Relaxed structures: WSSe

The amount of P in WSSe was varied, by putting it in place of one Se atom in cells of 24 and 12 atoms. In each cell the atoms and the lattice relaxed.

P substituting for Se in WSSe (P-3m1), 12.5% P, relaxed in PBE+D3(BJ) (GPAW):
{"group": "P3m1", "cell": {"a": 6.437, "c": 12.256}, "sites": [["P", "1a", 0, 0, 0.8722], ["S", "1a", 0, 0, 0.6149], ["S", "1c", "2/3", "1/3", 0.3838], ["S", "3d", 0.1669, 0.3338, 0.3841], ["S", "3d", 0.501, 0.002, 0.6182], ["Se", "1c", "2/3", "1/3", 0.119], ["Se", "3d", 0.0008, 0.5004, 0.8815], ["Se", "3d", 0.1658, 0.3317, 0.1183], ["W", "1a", 0, 0, 0.2591], ["W", "1c", "2/3", "1/3", 0.7424], ["W", "3d", 0.0005, 0.5003, 0.2586], ["W", "3d", 0.1644, 0.3287, 0.7421]]}

P substituting for Se in WSSe (P-3m1), 25% P, relaxed in PBE+D3(BJ) (GPAW):
12
Lattice="3.2058 0 0 -1.6029 2.7763 0 0 0 24.3993" pbc="T T T"
Se 1.603 0.925 1.526
W 0 1.851 3.248
S 1.603 0.925 4.791
S 0 1.851 7.644
W 1.603 0.925 9.219
P 0 1.851 10.795
Se 1.603 0.925 13.49
W 0 1.851 15.222
S 1.603 0.925 16.762
S 0 1.851 19.63
W 1.603 0.925 21.173
Se 0 1.851 22.895
